Relaxed structures: Si2H2Cl4

Hydrostatic pressure was applied to Si2H2Cl4. The atoms and the lattice relaxed at each pressure.

Si2H2Cl4 (P21/c), relaxed in LDA (VASP):
{"group": "P2_1/c", "cell": {"a": 6.777, "b": 6.289, "c": 7.952, "beta": 105.19}, "sites": [["Cl", "4e", 0.2134, 0.6526, 0.4852], ["Cl", "4e", 0.3764, 0.1285, 0.6553], ["H", "4e", 0.1684, 0.0492, 0.2941], ["Si", "4e", 0.1571, 0.5268, 0.9691]]}

Si2H2Cl4 (P21/c), at 2 GPa, relaxed in r2SCAN+rVV10 (our DFT code):
{"group": "P2_1/c", "cell": {"a": 6.792, "b": 6.069, "c": 7.879, "beta": 105.83}, "sites": [["Cl", "4e", 0.2146, 0.6431, 0.4786], ["Cl", "4e", 0.3798, 0.1317, 0.6551], ["H", "4e", 0.1614, 0.057, 0.294], ["Si", "4e", 0.156, 0.5258, 0.9678]]}

Si2H2Cl4 (P21/c), at 2 GPa, relaxed in rVV10 (our DFT code):
{"group": "P2_1/c", "cell": {"a": 6.833, "b": 6.089, "c": 7.838, "beta": 105.86}, "sites": [["Cl", "4e", 0.2154, 0.6415, 0.4784], ["Cl", "4e", 0.3802, 0.1349, 0.6566], ["H", "4e", 0.1612, 0.0569, 0.291], ["Si", "4e", 0.1555, 0.5249, 0.9667]]}

Si2H2Cl4 (P21/c), at 2 GPa, relaxed in LDA (VASP):
{"group": "P2_1/c", "cell": {"a": 6.632, "b": 5.943, "c": 7.649, "beta": 105.6}, "sites": [["Cl", "4e", 0.2158, 0.6354, 0.4775], ["Cl", "4e", 0.3871, 0.1334, 0.6585], ["H", "4e", 0.1668, 0.0584, 0.2842], ["Si", "4e", 0.1583, 0.5259, 0.9651]]}

Si2H2Cl4 (P21/c), at 4 GPa, relaxed in r2SCAN+rVV10 (our DFT code):
{"group": "P2_1/c", "cell": {"a": 6.687, "b": 5.886, "c": 7.657, "beta": 105.91}, "sites": [["Cl", "4e", 0.2152, 0.6338, 0.4743], ["Cl", "4e", 0.3869, 0.1333, 0.6575], ["H", "4e", 0.1619, 0.0622, 0.2878], ["Si", "4e", 0.1572, 0.5253, 0.9656]]}

Si2H2Cl4 (P21/c), at 4 GPa, relaxed in rVV10 (our DFT code):
{"group": "P2_1/c", "cell": {"a": 6.727, "b": 5.918, "c": 7.633, "beta": 105.94}, "sites": [["Cl", "4e", 0.2157, 0.6329, 0.4743], ["Cl", "4e", 0.387, 0.1362, 0.6588], ["H", "4e", 0.1618, 0.0617, 0.2851], ["Si", "4e", 0.1566, 0.5244, 0.9644]]}

Si2H2Cl4 (P21/c), at 4 GPa, relaxed in LDA (VASP):
{"group": "P2_1/c", "cell": {"a": 6.545, "b": 5.769, "c": 7.467, "beta": 105.76}, "sites": [["Cl", "4e", 0.216, 0.6263, 0.4729], ["Cl", "4e", 0.3938, 0.1346, 0.6605], ["H", "4e", 0.1672, 0.0643, 0.2787], ["Si", "4e", 0.1591, 0.5253, 0.9627]]}

Si2H2Cl4 (P21/c), at 6 GPa, relaxed in r2SCAN+rVV10 (our DFT code):
{"group": "P2_1/c", "cell": {"a": 6.614, "b": 5.759, "c": 7.498, "beta": 105.96}, "sites": [["Cl", "4e", 0.2152, 0.6273, 0.4711], ["Cl", "4e", 0.3921, 0.1342, 0.6592], ["H", "4e", 0.1626, 0.0665, 0.2835], ["Si", "4e", 0.1579, 0.5248, 0.9639]]}

Si2H2Cl4 (P21/c), at 6 GPa, relaxed in rVV10 (our DFT code):
{"group": "P2_1/c", "cell": {"a": 6.651, "b": 5.796, "c": 7.484, "beta": 105.99}, "sites": [["Cl", "4e", 0.2156, 0.6269, 0.4711], ["Cl", "4e", 0.3921, 0.137, 0.6603], ["H", "4e", 0.1626, 0.0658, 0.2811], ["Si", "4e", 0.1573, 0.5239, 0.9628]]}

Si2H2Cl4 (P21/c), at 6 GPa, relaxed in LDA (VASP):
{"group": "P2_1/c", "cell": {"a": 6.485, "b": 5.645, "c": 7.33, "beta": 105.88}, "sites": [["Cl", "4e", 0.2157, 0.6198, 0.4693], ["Cl", "4e", 0.3989, 0.1351, 0.6621], ["H", "4e", 0.1678, 0.0694, 0.2749], ["Si", "4e", 0.1596, 0.5245, 0.961]]}
